Relaxed structures: Ti4AlGeC2

In Ti4AlGeC2, every Ti atom was replaced by Hf or Ta. Each began in the structure of Ti4AlGeC2, and the atoms and the lattice relaxed within its symmetry.

Hf4AlGeC2 (P-6m2), relaxed in LDA (GPAW):
{"group": "P-6m2", "cell": {"a": 3.231, "c": 13.773}, "sites": [["Al", "1a", 0, 0, 0], ["C", "2h", "1/3", "2/3", 0.2563], ["Ge", "1f", "2/3", "1/3", 0.5], ["Hf", "2g", 0, 0, 0.3457], ["Hf", "2i", "2/3", "1/3", 0.1664]]}

Ta4AlGeC2 (P-6m2), relaxed in LDA (GPAW):
{"group": "P-6m2", "cell": {"a": 3.118, "c": 13.069}, "sites": [["Al", "1a", 0, 0, 0], ["C", "2h", "1/3", "2/3", 0.2568], ["Ge", "1f", "2/3", "1/3", 0.5], ["Ta", "2g", 0, 0, 0.3484], ["Ta", "2i", "2/3", "1/3", 0.1659]]}

Hf4AlGeC2 (P-6m2), held on the lattice of Ti4AlGeC2, relaxed in LDA (GPAW):
{"group": "P-6m2", "cell": {"a": 3.025, "c": 13.124}, "sites": [["Al", "1a", 0, 0, 0], ["C", "2h", "1/3", "2/3", 0.2539], ["Ge", "1f", "2/3", "1/3", 0.5], ["Hf", "2g", 0, 0, 0.3479], ["Hf", "2i", "2/3", "1/3", 0.1593]]}
